Relaxed structures: CdZn3S2Se2

In CdZn3S2Se2, one Zn atom in 12 (next to 4 S) was replaced by In or Bi. All runs used one cell of 32 atoms, in which the atoms and the lattice relaxed.

In substituting for Zn (next to 4 S) in CdZn3S2Se2 (R3m), 1 in 12, relaxed in r2SCAN:
{"group": "R3m", "cell": {"a": 8.069, "c": 39.439}, "sites": [["Cd", "3a", 0, 0, 0.7523], ["Cd", "9b", 0.0044, 0.5022, 0.7512], ["In", "3a", 0, 0, 0.5053], ["S", "3a", 0, 0, 0.1871], ["S", "3a", 0, 0, 0.4402], ["S", "9b", 0.1669, 0.3338, 0.7768], ["S", "9b", 0.1804, 0.3608, 0.5223], ["Se", "3a", 0, 0, 0.6847], ["Se", "3a", 0, 0, 0.9364], ["Se", "9b", 0, 0.5, 0.9344], ["Se", "9b", 0.1669, 0.3338, 0.0176], ["Zn", "3a", 0, 0, 0.2466], ["Zn", "3a", 0, 0, 0.9979], ["Zn", "9b", 0.167, 0.3339, 0.3302], ["Zn", "9b", 0.1676, 0.3353, 0.8359], ["Zn", "9b", 0.1688, 0.3376, 0.5815]]}

In substituting for Zn (next to 4 S) in CdZn3S2Se2 (R3m), 1 in 12, relaxed in PBEsol:
{"group": "R3m", "cell": {"a": 8.013, "c": 39.188}, "sites": [["Cd", "3a", 0, 0, 0.2478], ["Cd", "9b", 0.1694, 0.3388, 0.5821], ["In", "3a", 0, 0, 0.4953], ["S", "3a", 0, 0, 0.5601], ["S", "3a", 0, 0, 0.813], ["S", "9b", 0.0002, 0.5001, 0.5566], ["S", "9b", 0.0257, 0.5128, 0.8112], ["Se", "3a", 0, 0, 0.0638], ["Se", "3a", 0, 0, 0.3151], ["Se", "9b", 0.0005, 0.5002, 0.3156], ["Se", "9b", 0.1668, 0.3335, 0.3988], ["Zn", "3a", 0, 0, 0.0019], ["Zn", "3a", 0, 0, 0.7533], ["Zn", "9b", 0.0007, 0.5004, 0.0029], ["Zn", "9b", 0.003, 0.5015, 0.4976], ["Zn", "9b", 0.0035, 0.5017, 0.7518]]}

Bi substituting for Zn (next to 4 S) in CdZn3S2Se2 (R3m), 1 in 12, spin-polarized, relaxed in r2SCAN:
{"group": "R3m", "cell": {"a": 8.105, "c": 39.475}, "sites": [["Bi", "3a", 0, 0, 0.5178], ["Cd", "3a", 0, 0, 0.7521], ["Cd", "9b", 0.1688, 0.3376, 0.0842], ["S", "3a", 0, 0, 0.1862], ["S", "3a", 0, 0, 0.4402], ["S", "9b", 0.1678, 0.3356, 0.7754], ["S", "9b", 0.1911, 0.3822, 0.5227], ["Se", "3a", 0, 0, 0.6841], ["Se", "3a", 0, 0, 0.9378], ["Se", "9b", 0.0006, 0.5003, 0.9338], ["Se", "9b", 0.1673, 0.3345, 0.0172], ["Zn", "3a", 0, 0, 0.2462], ["Zn", "3a", 0, 0, 0.9991], ["Zn", "9b", 0.0001, 0.5, 0.9965], ["Zn", "9b", 0.1686, 0.3372, 0.8339], ["Zn", "9b", 0.1708, 0.3417, 0.5818]]}

Bi substituting for Zn (next to 4 S) in CdZn3S2Se2 (R3m), 1 in 12, spin-polarized, relaxed in PBEsol:
{"group": "R3m", "cell": {"a": 8.054, "c": 39.076}, "sites": [["Bi", "3a", 0, 0, 0.5183], ["Cd", "3a", 0, 0, 0.7517], ["Cd", "9b", 0.1702, 0.3404, 0.0847], ["S", "3a", 0, 0, 0.1858], ["S", "3a", 0, 0, 0.4433], ["S", "9b", 0.1678, 0.3356, 0.7748], ["S", "9b", 0.1918, 0.3836, 0.5222], ["Se", "3a", 0, 0, 0.6839], ["Se", "3a", 0, 0, 0.938], ["Se", "9b", 0.0005, 0.5002, 0.9335], ["Se", "9b", 0.1679, 0.3359, 0.0176], ["Zn", "3a", 0, 0, 0.2461], ["Zn", "3a", 0, 0, 0.9999], ["Zn", "9b", 0.0001, 0.5, 0.9965], ["Zn", "9b", 0.1694, 0.3388, 0.8334], ["Zn", "9b", 0.1709, 0.3418, 0.5816]]}
